Crystal record: K3SbTe4 (R3c)

This crystal was built from K3SbSe4 (R3c) by replacing Se by Te.

Structure relaxed by PBE in the program VASP. Also run on that structure: the hybrid HSE06@PBE (GPAW) and PBEsol+D3(BJ) (Quantum ESPRESSO).

Computing times, on virtual CPUs of a shared server
Method | k-points | One run
PBE (VASP) | 4×4×4 | not given
PBEsol+D3(BJ) (Quantum ESPRESSO) | 4×4×4 | 3.4 min on 6 CPUs
HSE06@PBE (GPAW) | 2×2×2 | not given
One run is the wall time to compute the 16-atom cell from scratch, at fixed geometry with those k-points, plus any analysis of its bands, orbitals and charges, which differs between methods.

Spin-orbit coupling is left out of the properties listed below, though the crystal holds Te.

Property | PBE | HSE06@PBE | PBEsol+D3(BJ)
Band gap (eV) | 0.40 | 1.05 | 0.31
Formation energy (eV/atom) | −0.664 | n/a | n/a
Volume per atom (Å³) | 40.67 | n/a | n/a
Harmonic-mean electron mass (m_e) | 0.465 | n/a | 0.447
Harmonic-mean hole mass (m_e) | 0.95 | n/a | 0.91

In PBE the gap is direct; the valence edge is mainly Te p; the conduction edge is mainly Te p and Sb s.

The machine-learned potential PET-OMAD-S+D3(BJ) relaxes the crystal into a higher symmetry, or very nearly so.

data_K3SbTe4
_symmetry_space_group_name_H-M 'R3c'
_symmetry_Int_Tables_number 161
_cell_length_a 12.356
_cell_length_b 12.356
_cell_length_c 14.766
_cell_angle_alpha 90
_cell_angle_beta 90
_cell_angle_gamma 120
loop_
_atom_site_label
_atom_site_fract_x
_atom_site_fract_y
_atom_site_fract_z
K1 0.4811 0.0031 0.0035
Te1 0.2232 0.4227 0.1045
Te2 0 0 0.1872
Sb1 0 0 0.0001

Sb has 4 Te at 2.76 to 2.77 Å.